Relaxed structures from a DFT study of Na on Y's site in Y2O3 (Ia-3)

They can include metastable forms and reference structures, such as a clean host or a free molecule. Learned potentials proposed many of the starting structures, and made any amorphous part.

A periodic cell (NaO48Y31, charge -2), relaxed in r2SCAN:
80
Lattice="0 0 -10.6087 0 10.6087 0 10.6087 0 0" pbc="T T T"
Na 0.008 0.017 -10.59
Y 7.967 7.623 -10.592
Y 2.617 8.318 -10.599
O 3.806 1.38 -9.56
O 6.785 3.924 -9.572
O 1.49 6.656 -9.576
O 9 9.149 -9.448
O 9.448 1.602 -9.152
O 1.049 3.807 -9.232
O 6.343 6.785 -9.227
O 4.305 9.121 -9.226
O 6.653 1.034 -9.12
O 3.933 4.269 -9.11
O 9.222 6.302 -9.126
O 1.454 9.452 -9.013
Y 5.301 2.642 -8.313
Y 10.592 7.993 -8.324
Y 8.317 0.014 -7.994
Y 2.295 5.303 -7.969
Y 7.611 5.288 -7.969
Y 2.984 10.588 -7.973
Y 10.59 2.64 -7.625
Y 5.319 7.966 -7.614
O 1.38 1.049 -6.804
O 9.224 4.264 -6.788
O 3.931 6.345 -6.806
O 6.684 9.569 -6.79
O 4.266 1.502 -6.677
O 6.345 3.806 -6.679
O 1.037 6.788 -6.689
O 9.573 9.118 -6.657
O 9.122 1.385 -6.305
O 1.501 3.935 -6.343
O 6.802 6.676 -6.349
O 3.822 9.224 -6.348
Y -0.001 -0.001 -5.308
Y 5.304 -0.001 -5.307
Y 2.64 2.297 -5.307
Y 7.965 2.995 -5.292
Y -0.001 5.304 -5.307
Y 5.303 5.304 -5.307
Y 2.64 7.611 -5.324
Y 7.964 8.31 -5.306
O 6.784 1.384 -4.267
O 3.805 3.931 -4.266
O 9.104 6.673 -4.273
O 1.484 9.224 -4.313
O 1.032 1.49 -3.956
O 9.567 3.82 -3.926
O 4.26 6.803 -3.934
O 6.338 9.104 -3.938
O 3.922 1.037 -3.825
O 6.676 4.261 -3.808
O 1.383 6.343 -3.827
O 9.226 9.559 -3.809
Y 5.286 2.64 -2.999
Y 0.018 7.968 -2.991
Y 7.62 0.019 -2.642
Y 2.996 5.318 -2.645
Y 8.31 5.306 -2.645
Y 2.287 10.593 -2.619
Y 0.016 2.617 -2.29
Y 5.305 7.966 -2.3
O 9.147 1.163 -1.608
O 1.384 4.308 -1.486
O 6.673 6.34 -1.506
O 1.167 8.995 -1.468
O 3.954 9.574 -1.494
O 6.301 1.487 -1.385
O 4.264 3.824 -1.386
O 9.558 6.802 -1.384
O 1.6 1.454 -1.159
O 6.8 9.228 -1.052
O 9.116 3.953 -1.037
O 3.82 6.684 -1.042
Y 5.302 -0.001 -0.002
Y 7.992 2.29 -0.015
Y 2.64 2.984 -0.022
Y 5.304 5.305 -0.003
Y 10.607 5.304 -0.002

A periodic cell (NaO48Y31), relaxed in r2SCAN:
80
Lattice="0 0 -10.6087 0 10.6087 0 10.6087 0 0" pbc="T T T"
Y 0.013 5.286 -10.593
Y 7.939 7.636 -10.592
Y 2.887 8.123 -10.561
O 1.245 9.481 -9.788
O 3.813 1.381 -9.575
O 6.804 3.914 -9.574
O 1.531 6.667 -9.53
O 8.952 9.168 -9.43
O 1.054 3.81 -9.212
O 6.311 6.785 -9.231
O 4.257 9.118 -9.174
O 6.634 1.022 -9.131
O 9.403 1.643 -9.141
O 3.948 4.282 -9.113
O 9.235 6.336 -9.1
Y 10.54 7.968 -8.404
Y 5.319 2.66 -8.325
Y 8.302 0.035 -7.976
Y 3.053 0.059 -7.969
Y 7.612 5.281 -7.961
Y 2.313 5.296 -7.937
Y 10.581 2.638 -7.624
Y 5.327 7.944 -7.577
O 1.37 0.943 -6.872
O 9.226 4.265 -6.79
O 3.926 6.36 -6.778
O 6.682 9.57 -6.784
O 4.242 1.458 -6.724
O 6.35 3.791 -6.684
O 1.037 6.837 -6.697
O 9.628 9.115 -6.68
O 9.157 1.366 -6.264
O 1.493 3.913 -6.332
O 6.822 6.672 -6.341
O 3.769 9.247 -6.344
Y 2.641 2.292 -5.317
Y 7.978 2.993 -5.286
Y 0.005 5.311 -5.329
Y 5.312 5.292 -5.313
Y 2.634 7.623 -5.281
Y 7.981 8.318 -5.332
Y 0.01 10.592 -5.268
Y 5.309 10.591 -5.298
O 6.774 1.375 -4.284
O 3.814 3.898 -4.297
O 9.148 6.714 -4.235
O 1.061 1.496 -3.97
O 4.256 6.782 -3.951
O 6.352 9.099 -3.963
O 1.499 9.204 -4.031
O 9.581 3.846 -3.935
O 3.916 1.026 -3.808
O 6.69 4.264 -3.803
O 1.363 6.345 -3.808
O 9.236 9.532 -3.796
Y 5.304 2.644 -3.012
Y 10.548 7.903 -2.989
Y 7.619 0.021 -2.658
Y 3.003 5.267 -2.683
Y 2.359 0.077 -2.567
Y 8.315 5.292 -2.639
Y 5.348 7.931 -2.358
Y 0.017 2.653 -2.315
O 9.134 1.202 -1.655
O 1.385 4.334 -1.477
O 6.705 6.34 -1.509
O 3.93 9.482 -1.49
O 6.285 1.469 -1.393
O 4.267 3.792 -1.4
O 9.588 6.826 -1.351
O 1.586 1.503 -1.167
O 3.883 6.602 -1.107
O 6.792 9.225 -1.071
O 9.123 3.973 -1.027
O 1.092 9.177 -0.689
Y 5.321 0.003 -0.02
Na 10.385 0.256 -0.034
Y 7.97 2.306 -0.034
Y 2.64 3.006 -0.013
Y 5.349 5.25 -0.03

A periodic cell (NaO48Y31, charge +2), relaxed in r2SCAN:
80
Lattice="0 0 -10.6087 0 10.6087 0 10.6087 0 0" pbc="T T T"
Y 5.311 0.014 -10.603
Y 2.683 2.978 -10.579
Y 0.017 5.265 -10.579
Y 7.964 7.619 -10.575
Y 7.946 2.322 -10.538
Y 2.831 8.208 -10.412
Na 0.13 0.149 -10.258
O 3.815 1.359 -9.559
O 6.821 3.895 -9.555
O 1.511 6.625 -9.572
O 9.021 9.161 -9.413
O 1.067 3.788 -9.218
O 6.351 6.761 -9.215
O 4.376 9.097 -9.199
O 6.649 1.021 -9.115
O 9.439 1.603 -9.148
O 3.946 4.249 -9.103
O 9.242 6.31 -9.127
O 1.502 9.41 -9.11
Y 5.311 2.631 -8.277
Y 0.02 7.963 -8.313
Y 8.302 0.015 -7.95
Y 7.635 5.275 -7.951
Y 2.998 10.582 -7.956
Y 2.32 5.29 -7.94
Y 0.004 2.643 -7.609
Y 5.342 7.925 -7.578
O 1.399 1.019 -6.819
O 9.244 4.248 -6.787
O 3.943 6.332 -6.779
O 6.693 9.551 -6.773
O 4.281 1.47 -6.684
O 6.363 3.79 -6.67
O 1.063 6.802 -6.671
O 9.596 9.102 -6.632
O 9.163 1.36 -6.29
O 1.512 3.927 -6.344
O 6.823 6.655 -6.334
O 3.801 9.216 -6.321
Y 0.053 0.019 -5.315
Y 2.696 2.334 -5.349
Y 7.981 2.978 -5.297
Y 0.018 5.283 -5.332
Y 5.32 5.274 -5.29
Y 2.662 7.604 -5.276
Y 7.926 8.273 -5.341
Y 5.307 10.599 -5.327
O 6.807 1.343 -4.265
O 9.127 6.683 -4.251
O 3.846 3.909 -4.249
O 1.485 9.198 -4.073
O 1.11 1.546 -3.991
O 9.598 3.821 -3.929
O 4.264 6.773 -3.914
O 6.323 9.084 -3.923
O 9.207 9.535 -3.86
O 3.96 1.043 -3.797
O 6.718 4.245 -3.796
O 1.371 6.32 -3.794
Y 10.529 7.858 -3.078
Y 5.35 2.652 -2.989
Y 2.367 0.112 -2.694
Y 7.519 10.522 -2.698
Y 3.03 5.28 -2.643
Y 8.313 5.262 -2.634
Y 0.12 2.722 -2.36
Y 5.279 7.91 -2.289
O 10.279 10.483 -1.926
O 9.363 0.932 -1.661
O 1.413 4.271 -1.483
O 6.712 6.33 -1.494
O 6.444 1.451 -1.395
O 4.294 3.77 -1.366
O 9.646 6.835 -1.36
O 3.753 9.489 -1.425
O 1.575 1.42 -1.113
O 9.155 3.838 -1.075
O 6.744 9.204 -1.055
O 3.852 6.632 -1.015
Y 5.348 5.266 -0.004

A periodic cell (NaO48Y31, charge +4), relaxed in r2SCAN:
80
Lattice="0 0 -10.6087 0 10.6087 0 10.6087 0 0" pbc="T T T"
Y 2.663 2.993 -10.607
Y 0.014 5.286 -10.594
Y 7.941 7.626 -10.6
Y 2.905 8.093 -10.552
O 1.215 9.507 -9.802
O 3.807 1.363 -9.582
O 6.793 3.911 -9.568
O 1.512 6.682 -9.525
O 8.984 9.179 -9.424
O 1.055 3.796 -9.218
O 6.318 6.78 -9.238
O 4.247 9.11 -9.181
O 6.642 1.031 -9.123
O 9.377 1.661 -9.14
O 3.936 4.275 -9.118
O 9.232 6.334 -9.096
Y 10.537 7.922 -8.356
Y 5.307 2.662 -8.303
Y 7.611 5.279 -7.951
Y 8.287 0.04 -7.946
Y 3.053 0.05 -7.938
Y 2.321 5.298 -7.933
Y 10.596 2.643 -7.603
Y 5.327 7.941 -7.587
O 1.371 0.958 -6.86
O 9.231 4.259 -6.784
O 3.924 6.354 -6.783
O 6.69 9.57 -6.79
O 4.245 1.455 -6.726
O 6.353 3.79 -6.682
O 1.04 6.838 -6.689
O 9.619 9.107 -6.678
O 9.153 1.361 -6.282
O 1.496 3.921 -6.346
O 6.818 6.675 -6.348
O 3.779 9.242 -6.338
Y 2.656 2.304 -5.329
Y 7.963 2.986 -5.293
Y 0.007 5.309 -5.324
Y 5.313 5.288 -5.316
Y 2.65 7.635 -5.273
Y 7.971 8.303 -5.321
Y 0.026 10.595 -5.268
Y 5.308 10.598 -5.308
O 6.778 1.373 -4.277
O 3.821 3.905 -4.298
O 9.15 6.714 -4.236
O 1.076 1.498 -3.963
O 4.26 6.783 -3.952
O 6.356 9.099 -3.962
O 1.495 9.206 -4.042
O 9.579 3.846 -3.937
O 3.927 1.039 -3.823
O 6.696 4.267 -3.804
O 1.365 6.343 -3.799
O 9.24 9.545 -3.795
Y 5.307 2.65 -3.018
Y 10.546 7.899 -3.002
Y 7.609 0.009 -2.678
Y 3.004 5.263 -2.695
Y 8.307 5.305 -2.657
Y 2.4 0.064 -2.623
Y 0.012 2.661 -2.356
Y 5.34 7.923 -2.362
O 9.12 1.221 -1.665
O 1.387 4.28 -1.488
O 6.715 6.352 -1.503
O 3.913 9.471 -1.483
O 6.294 1.468 -1.388
O 4.263 3.775 -1.399
O 9.613 6.838 -1.335
O 1.57 1.47 -1.17
O 3.884 6.59 -1.111
O 6.802 9.224 -1.071
O 9.114 3.967 -1.041
O 1.117 9.282 -0.626
Na 10.337 0.293 -0.024
Y 7.931 2.336 -0.046
Y 5.351 5.251 -0.039
Y 5.307 10.591 -0.017

A periodic cell (NaO48Y31, charge -1, atomic moments summing to 0.9 μB), relaxed in r2SCAN:
80
Lattice="0 0 -10.6087 0 10.6087 0 10.6087 0 0" pbc="T T T"
Na 0.006 0.009 -10.599
Y 7.961 7.619 -10.597
Y 2.629 8.309 -10.598
O 3.806 1.379 -9.564
O 6.786 3.923 -9.572
O 1.494 6.655 -9.576
O 9.005 9.15 -9.445
O 9.444 1.598 -9.155
O 1.046 3.807 -9.232
O 6.344 6.784 -9.229
O 4.298 9.123 -9.228
O 6.654 1.035 -9.116
O 3.931 4.265 -9.111
O 9.225 6.311 -9.126
O 1.455 9.446 -9.015
Y 5.3 2.648 -8.307
Y 10.598 7.981 -8.314
Y 8.308 0.011 -7.981
Y 2.303 5.301 -7.964
Y 7.61 5.289 -7.965
Y 2.987 10.593 -7.966
Y 10.593 2.646 -7.622
Y 5.319 7.962 -7.615
O 1.378 1.048 -6.804
O 9.225 4.263 -6.789
O 3.93 6.347 -6.805
O 6.684 9.569 -6.789
O 4.264 1.5 -6.679
O 6.347 3.806 -6.68
O 1.037 6.787 -6.689
O 9.572 9.114 -6.659
O 6.801 6.677 -6.35
O 9.121 1.382 -6.313
O 1.499 3.933 -6.346
O 3.822 9.225 -6.348
Y -0.001 0.001 -5.307
Y 5.302 -0.001 -5.307
Y 2.646 2.303 -5.31
Y 7.961 2.997 -5.291
Y 5.303 5.304 -5.307
Y 10.607 5.304 -5.308
Y 2.645 7.611 -5.323
Y 7.959 8.304 -5.304
O 6.784 1.382 -4.266
O 3.805 3.931 -4.264
O 9.107 6.675 -4.269
O 1.484 9.226 -4.301
O 1.034 1.495 -3.955
O 9.569 3.822 -3.926
O 4.259 6.802 -3.934
O 6.341 9.107 -3.936
O 3.921 1.038 -3.824
O 6.676 4.261 -3.809
O 1.381 6.345 -3.827
O 9.228 9.56 -3.811
Y 5.288 2.646 -3
Y 0.013 7.961 -2.993
Y 8.303 5.307 -2.651
Y 7.618 0.014 -2.65
Y 2.996 5.32 -2.648
Y 2.296 10.598 -2.631
Y 0.012 2.63 -2.301
Y 5.306 7.96 -2.306
O 9.15 1.166 -1.604
O 1.382 4.299 -1.488
O 6.675 6.343 -1.503
O 1.167 9.004 -1.462
O 3.951 9.574 -1.497
O 6.309 1.485 -1.385
O 4.262 3.823 -1.386
O 9.56 6.801 -1.382
O 1.597 1.456 -1.165
O 6.8 9.229 -1.051
O 9.113 3.953 -1.038
O 3.821 6.685 -1.041
Y 5.304 0 -0.001
Y 7.978 2.298 -0.013
Y 2.645 2.989 -0.018
Y 0 5.304 -0.002
Y 5.303 5.304 -0.003

A periodic cell (NaO48Y31, charge +1, atomic moments summing to 0.9 μB), relaxed in r2SCAN:
80
Lattice="0 0 -10.6087 0 10.6087 0 10.6087 0 0" pbc="T T T"
Na 10.304 0.284 -10.577
Y 2.66 3.014 -10.601
Y 7.944 7.645 -10.599
Y 2.936 8.109 -10.514
O 3.789 1.367 -9.587
O 6.791 3.912 -9.58
O 1.508 6.705 -9.55
O 1.34 9.595 -9.515
O 8.989 9.173 -9.44
O 1.056 3.819 -9.228
O 6.317 6.783 -9.243
O 4.294 9.119 -9.176
O 6.623 1.019 -9.138
O 9.376 1.669 -9.137
O 3.939 4.279 -9.128
O 9.232 6.323 -9.117
Y 10.519 7.942 -8.357
Y 5.316 2.655 -8.327
Y 3.051 0.046 -7.953
Y 8.3 0.037 -7.98
Y 2.309 5.301 -7.951
Y 7.608 5.272 -7.973
Y 10.578 2.639 -7.632
Y 5.338 7.936 -7.581
O 1.376 0.958 -6.857
O 9.226 4.26 -6.8
O 3.923 6.355 -6.79
O 6.689 9.565 -6.795
O 4.248 1.465 -6.727
O 6.344 3.788 -6.694
O 1.032 6.823 -6.697
O 9.618 9.112 -6.671
O 1.501 3.914 -6.356
O 6.82 6.666 -6.353
O 9.158 1.362 -6.275
O 3.776 9.239 -6.341
Y 2.649 2.305 -5.34
Y 7.969 2.984 -5.308
Y 0.007 5.282 -5.346
Y 5.312 5.288 -5.322
Y 2.647 7.608 -5.291
Y 7.961 8.317 -5.339
Y 0.002 10.601 -5.28
Y 5.328 10.597 -5.321
O 6.782 1.372 -4.289
O 3.819 3.899 -4.298
O 9.131 6.687 -4.274
O 1.079 1.499 -3.96
O 6.339 9.098 -3.966
O 1.497 9.193 -4.034
O 9.575 3.829 -3.945
O 4.253 6.769 -3.949
O 3.934 1.033 -3.831
O 6.696 4.264 -3.814
O 1.363 6.32 -3.823
O 9.227 9.53 -3.81
Y 10.519 7.866 -3.076
Y 5.32 2.651 -3.023
Y 7.61 0.012 -2.665
Y 2.407 0.074 -2.664
Y 3.003 5.254 -2.691
Y 8.306 5.291 -2.656
Y 5.343 7.923 -2.361
Y 10.578 2.645 -2.342
O 9.127 1.193 -1.652
O 1.384 4.258 -1.495
O 6.713 6.342 -1.516
O 3.882 9.462 -1.49
O 6.281 1.467 -1.403
O 4.263 3.783 -1.404
O 9.63 6.86 -1.363
O 1.568 1.443 -1.164
O 3.872 6.599 -1.096
O 6.777 9.222 -1.075
O 9.111 3.981 -1.043
O 1.168 9.395 -0.349
Y 5.323 0.002 -0.025
Y 7.947 2.315 -0.038
Y 5.358 5.249 -0.038
Y 0.006 5.281 0.001

A periodic cell (NaO48Y31, charge +3, atomic moments summing to 2.6 μB), relaxed in r2SCAN:
80
Lattice="0 0 -10.6087 0 10.6087 0 10.6087 0 0" pbc="T T T"
Y 2.679 3.019 -10.594
Y 0.009 5.282 -10.572
Y 7.938 2.327 -10.54
Y 2.852 8.191 -10.41
Na 0.21 0.206 -10.25
O 3.8 1.366 -9.579
O 6.825 3.905 -9.553
O 1.52 6.619 -9.563
O 9.038 9.194 -9.433
O 9.434 1.558 -9.152
O 1.053 3.788 -9.217
O 6.353 6.763 -9.23
O 4.382 9.11 -9.201
O 6.637 1.023 -9.108
O 3.946 4.25 -9.092
O 9.237 6.413 -9.107
O 1.511 9.415 -9.127
Y 5.313 2.649 -8.271
Y 0.098 7.958 -8.28
Y 8.268 0.065 -7.878
Y 2.321 5.282 -7.926
Y 7.632 5.295 -7.941
Y 2.995 10.58 -7.95
Y 0.004 2.64 -7.598
Y 5.337 7.923 -7.583
O 1.391 1.009 -6.811
O 9.245 4.258 -6.793
O 3.931 6.335 -6.775
O 6.688 9.55 -6.777
O 4.275 1.477 -6.698
O 6.366 3.792 -6.676
O 1.066 6.803 -6.661
O 9.582 9.108 -6.698
O 9.157 1.368 -6.282
O 1.504 3.916 -6.345
O 6.808 6.652 -6.339
O 3.795 9.213 -6.328
Y 0.041 0.004 -5.304
Y 2.689 2.328 -5.337
Y 7.976 2.982 -5.291
Y 0.021 5.28 -5.32
Y 5.317 5.279 -5.288
Y 2.663 7.607 -5.264
Y 7.934 8.266 -5.345
Y 5.298 10.595 -5.327
O 6.8 1.348 -4.278
O 3.842 3.904 -4.25
O 9.119 6.668 -4.257
O 1.473 9.198 -4.067
O 1.092 1.528 -3.972
O 9.609 3.804 -3.92
O 4.261 6.769 -3.917
O 6.318 9.082 -3.933
O 9.19 9.537 -3.873
O 3.963 1.037 -3.81
O 6.715 4.241 -3.801
O 1.362 6.33 -3.79
Y 10.5 7.861 -3.082
Y 5.341 2.649 -2.987
Y 2.386 0.108 -2.696
Y 3.017 5.28 -2.654
Y 7.522 10.518 -2.726
Y 8.31 5.252 -2.645
Y 0.131 2.718 -2.349
Y 5.276 7.91 -2.306
O 10.292 10.394 -1.883
O 9.417 0.846 -1.641
O 1.402 4.289 -1.464
O 6.709 6.324 -1.503
O 6.465 1.452 -1.4
O 4.295 3.78 -1.367
O 9.624 6.831 -1.355
O 3.761 9.486 -1.424
O 1.621 1.428 -1.107
O 9.16 3.826 -1.068
O 6.761 9.204 -1.055
O 3.855 6.628 -1.027
Y 5.313 0.009 -0.012
Y 5.342 5.267 -0.009
Y 7.917 7.587 -0.022

A periodic cell (NaO48Y31, charge -2), relaxed in r2SCAN:
80
Lattice="0 0 -10.6087 0 10.6087 0 10.6087 0 0" pbc="T T T"
Y 2.67 2.989 -10.607
Y 5.296 5.31 -10.599
Y 7.945 7.607 -10.607
Y 2.655 8.326 -10.57
Y 0.018 10.594 -10.589
Y 5.273 10.597 -10.566
O 3.922 1.477 -9.714
O 6.798 3.922 -9.576
O 1.495 6.659 -9.575
O 9.081 9.227 -9.57
O 4.342 9.007 -9.313
O 9.564 1.494 -9.234
O 1.037 3.807 -9.233
O 6.367 6.774 -9.228
O 1.304 9.488 -9.192
O 6.702 1.034 -9.112
O 3.916 4.286 -9.114
O 9.233 6.336 -9.129
Y 5.268 2.611 -8.313
Y 0.007 7.969 -8.313
Y 8.304 -0.001 -7.959
Y 2.298 5.306 -7.96
Y 7.6 5.305 -7.959
Na 2.952 10.597 -7.957
Y 0.009 2.639 -7.605
Y 5.269 8 -7.607
O 9.233 4.273 -6.79
O 3.917 6.323 -6.803
O 6.701 9.574 -6.806
O 1.304 1.119 -6.726
O 6.368 3.836 -6.69
O 1.038 6.802 -6.683
O 9.565 9.116 -6.682
O 4.347 1.609 -6.601
O 9.081 1.381 -6.348
O 1.497 3.952 -6.344
O 6.797 6.688 -6.341
O 3.917 9.136 -6.209
Y 5.272 0.012 -5.351
Y 0.018 0.017 -5.327
Y 2.653 2.281 -5.349
Y 7.946 3.003 -5.31
Y 0.004 5.308 -5.307
Y 5.296 5.299 -5.318
Y 2.67 7.62 -5.31
Y 7.945 8.314 -5.306
O 3.807 3.93 -4.26
O 9.106 6.683 -4.263
O 1.482 9.228 -4.265
O 6.805 1.392 -4.249
O 1.031 1.485 -3.9
O 9.562 3.814 -3.924
O 4.265 6.782 -3.919
O 6.354 9.115 -3.924
O 3.916 1.042 -3.8
O 6.679 4.266 -3.811
O 1.366 6.345 -3.801
O 9.223 9.563 -3.81
Y 5.295 2.642 -3.003
Y 10.606 7.969 -3.006
Y 2.297 0 -2.655
Y 7.599 0 -2.655
Y 2.999 5.305 -2.655
Y 8.299 5.304 -2.654
Y 10.605 2.641 -2.302
Y 5.295 7.967 -2.307
O 9.222 1.046 -1.5
O 1.368 4.264 -1.508
O 6.678 6.342 -1.498
O 3.916 9.566 -1.509
O 6.355 1.493 -1.387
O 4.265 3.827 -1.391
O 9.562 6.795 -1.384
O 1.032 9.124 -1.407
O 6.806 9.216 -1.062
O 1.481 1.381 -1.043
O 9.106 3.927 -1.045
O 3.807 6.679 -1.05
Y 7.945 2.295 -0.003
Y 0.004 5.299 -0.002

A periodic cell (NaO48Y31), relaxed in r2SCAN:
80
Lattice="0 0 -10.6087 0 10.6087 0 10.6087 0 0" pbc="T T T"
Y 5.319 5.305 -10.594
Y 7.955 7.622 -10.597
Y 5.292 10.604 -10.575
O 3.925 1.472 -9.723
O 6.787 3.928 -9.572
O 9.156 9.231 -9.573
O 1.488 6.809 -9.523
O 9.51 1.551 -9.264
O 4.28 9.018 -9.304
O 1.029 3.846 -9.248
O 6.365 6.79 -9.222
O 6.701 1.027 -9.104
O 3.908 4.296 -9.12
O 9.246 6.355 -9.09
O 1.056 10.123 -8.537
Y 5.267 2.616 -8.314
Y 10.568 7.946 -8.232
Y 8.319 0.001 -7.955
Y 2.298 5.306 -7.956
Y 7.593 5.304 -7.957
Na 3.211 10.607 -7.956
Y 10.564 2.665 -7.682
Y 5.264 7.991 -7.598
O 1.057 0.487 -7.374
O 9.246 4.258 -6.82
O 3.909 6.31 -6.789
O 6.7 9.579 -6.81
O 6.364 3.821 -6.69
O 1.028 6.763 -6.663
O 4.279 1.595 -6.607
O 9.51 9.056 -6.649
O 1.489 3.799 -6.393
O 9.159 1.377 -6.337
O 6.788 6.681 -6.342
O 3.924 9.138 -6.19
Y 5.293 0.006 -5.34
Y 2.765 2.355 -5.256
Y 7.955 2.987 -5.317
Y 0.011 5.278 -5.293
Y 5.321 5.305 -5.316
Y 2.682 7.611 -5.294
Y 7.922 8.28 -5.288
Y 10.581 10.522 -5.302
O 6.823 1.386 -4.252
O 3.82 3.928 -4.253
O 9.141 6.674 -4.255
O 1.482 9.211 -4.215
O 1.054 1.476 -4.05
O 9.566 3.805 -3.935
O 4.278 6.774 -3.913
O 6.365 9.129 -3.918
O 3.939 1.062 -3.767
O 6.695 4.264 -3.812
O 1.377 6.331 -3.789
O 9.251 9.556 -3.806
Y 5.341 2.647 -2.972
Y 0.01 7.945 -2.964
Y 7.612 -0.001 -2.652
Y 3.017 5.303 -2.651
Y 8.304 5.305 -2.652
Y 2.321 0.001 -2.65
Y 0.012 2.663 -2.339
Y 5.344 7.96 -2.331
O 9.25 1.053 -1.496
O 1.375 4.279 -1.513
O 6.695 6.343 -1.49
O 3.939 9.544 -1.537
O 6.366 1.48 -1.386
O 4.279 3.836 -1.389
O 9.565 6.803 -1.368
O 1.055 9.13 -1.253
O 1.48 1.397 -1.085
O 6.823 9.223 -1.052
O 9.14 3.934 -1.049
O 3.819 6.682 -1.05
Y 10.581 0.083 -0.001
Y 7.921 2.329 -0.013
Y 2.682 2.998 -0.01
Y 0.007 5.33 -0.009
Y 2.765 8.255 -0.044

A periodic cell (NaO48Y31, charge +2, atomic moments summing to 1.7 μB), relaxed in r2SCAN:
80
Lattice="0 0 -10.6087 0 10.6087 0 10.6087 0 0" pbc="T T T"
O 3.873 1.433 -9.686
O 6.779 3.926 -9.564
O 1.47 6.827 -9.505
O 9.244 9.224 -9.542
O 9.536 1.533 -9.282
O 1.036 3.879 -9.265
O 4.256 9.046 -9.298
O 6.34 6.821 -9.225
O 6.697 1.026 -9.111
O 3.915 4.254 -9.116
O 9.211 6.326 -9.096
O 1.053 10.156 -8.474
Y 5.287 2.617 -8.295
Y 10.517 7.844 -8.194
Y 8.326 0.001 -7.955
Y 2.311 5.304 -7.955
Y 7.565 5.304 -7.957
Na 3.312 0.002 -7.937
Y 10.513 2.767 -7.721
Y 5.283 7.989 -7.593
O 1.052 0.461 -7.44
O 9.212 4.288 -6.817
O 3.918 6.338 -6.796
O 6.702 9.581 -6.806
O 6.346 3.796 -6.688
O 4.251 1.579 -6.607
O 1.036 6.731 -6.65
O 9.538 9.075 -6.632
O 9.248 1.386 -6.367
O 1.468 3.781 -6.413
O 6.784 6.682 -6.349
O 3.882 9.167 -6.223
Y 5.306 0.008 -5.313
Y 7.964 2.983 -5.307
Y 0.009 5.273 -5.268
Y 5.322 5.31 -5.3
Y 2.659 7.602 -5.278
Y 7.929 8.271 -5.283
Y 2.76 2.381 -5.232
Y 10.542 10.517 -5.21
O 6.833 1.379 -4.275
O 9.142 6.671 -4.254
O 3.827 3.944 -4.249
O 1.486 9.217 -4.219
O 1.063 1.474 -4.039
O 9.563 3.794 -3.938
O 4.277 6.781 -3.918
O 6.362 9.126 -3.919
O 3.951 1.065 -3.769
O 6.704 4.26 -3.824
O 1.38 6.328 -3.785
O 9.241 9.545 -3.771
Y 5.342 2.655 -2.976
Y 0.013 7.929 -2.956
Y 2.349 0.002 -2.652
Y 7.596 -0.001 -2.655
Y 3.016 5.303 -2.653
Y 8.3 5.306 -2.653
Y 0.017 2.68 -2.351
Y 5.348 7.949 -2.333
O 9.24 1.064 -1.534
O 1.379 4.283 -1.515
O 6.702 6.345 -1.478
O 3.953 9.54 -1.53
O 6.364 1.485 -1.387
O 4.275 3.825 -1.383
O 9.563 6.811 -1.367
O 1.067 9.128 -1.263
O 1.485 1.391 -1.078
O 9.142 3.935 -1.052
O 3.825 6.666 -1.05
O 6.835 9.232 -1.031
Y 10.536 0.086 -0.095
Y 2.759 8.23 -0.071
Y 7.929 2.343 -0.018
Y 2.65 3.01 -0.031
Y 0.003 5.336 -0.033
Y 5.321 5.295 0
Y 7.965 7.626 -0.002
Y 5.321 10.602 -0.003

A periodic cell (NaO48Y31, charge -1, atomic moments summing to 0.8 μB), relaxed in r2SCAN:
80
Lattice="0 0 -10.6087 0 10.6087 0 10.6087 0 0" pbc="T T T"
Y 5.288 0.003 -10.599
Y 0.017 10.602 -10.598
O 3.908 1.446 -9.69
O 6.793 3.928 -9.582
O 1.486 6.654 -9.583
O 9.094 9.227 -9.581
O 4.327 8.996 -9.306
O 9.565 1.495 -9.239
O 1.034 3.805 -9.237
O 6.34 6.798 -9.234
O 1.326 9.489 -9.197
O 6.7 1.031 -9.125
O 3.915 4.279 -9.125
O 9.217 6.338 -9.127
Y 5.284 2.628 -8.343
Y 0.005 7.96 -8.316
Na 2.907 0.005 -7.961
Y 2.296 5.301 -7.964
Y 7.599 5.303 -7.962
Y 8.309 10.607 -7.964
Y 0.007 2.64 -7.61
Y 5.287 7.975 -7.578
O 9.219 4.271 -6.803
O 3.915 6.326 -6.802
O 6.7 9.573 -6.807
O 1.321 1.113 -6.736
O 6.347 3.813 -6.696
O 1.036 6.801 -6.692
O 9.567 9.111 -6.691
O 4.336 1.608 -6.62
O 9.087 1.38 -6.352
O 1.487 3.952 -6.343
O 6.791 6.679 -6.345
O 3.909 9.157 -6.243
Y 0.016 0.009 -5.332
Y 5.285 0.001 -5.334
Y 2.621 2.291 -5.328
Y 7.947 2.997 -5.31
Y 5.286 5.292 -5.314
Y 10.601 5.309 -5.315
Y 2.651 7.615 -5.314
Y 7.952 8.311 -5.31
O 6.797 1.386 -4.259
O 3.797 3.923 -4.264
O 9.101 6.681 -4.269
O 1.483 9.226 -4.274
O 1.026 1.483 -3.903
O 9.561 3.811 -3.931
O 4.256 6.784 -3.929
O 6.346 9.114 -3.93
O 3.914 1.04 -3.813
O 6.672 4.262 -3.816
O 1.366 6.342 -3.814
O 9.221 9.565 -3.819
Y 5.293 2.643 -3.005
Y 10.6 7.962 -3.015
Y 2.992 5.303 -2.659
Y 8.294 5.301 -2.659
Y 2.295 10.607 -2.662
Y 7.602 10.608 -2.661
Y 10.599 2.642 -2.305
Y 5.289 7.961 -2.316
O 9.222 1.037 -1.497
O 1.365 4.261 -1.507
O 6.673 6.345 -1.503
O 3.913 9.565 -1.503
O 6.347 1.49 -1.39
O 4.256 3.818 -1.391
O 9.558 6.795 -1.388
O 1.025 9.122 -1.416
O 3.8 6.68 -1.052
O 6.796 9.219 -1.061
O 1.484 1.379 -1.048
O 9.102 3.924 -1.049
Y 7.95 2.297 -0.009
Y 2.651 2.99 -0.003
Y 5.288 5.308 -0.006
Y 10.602 5.295 -0.006
Y 7.947 7.609 -0.01
Y 2.615 8.308 -0.001
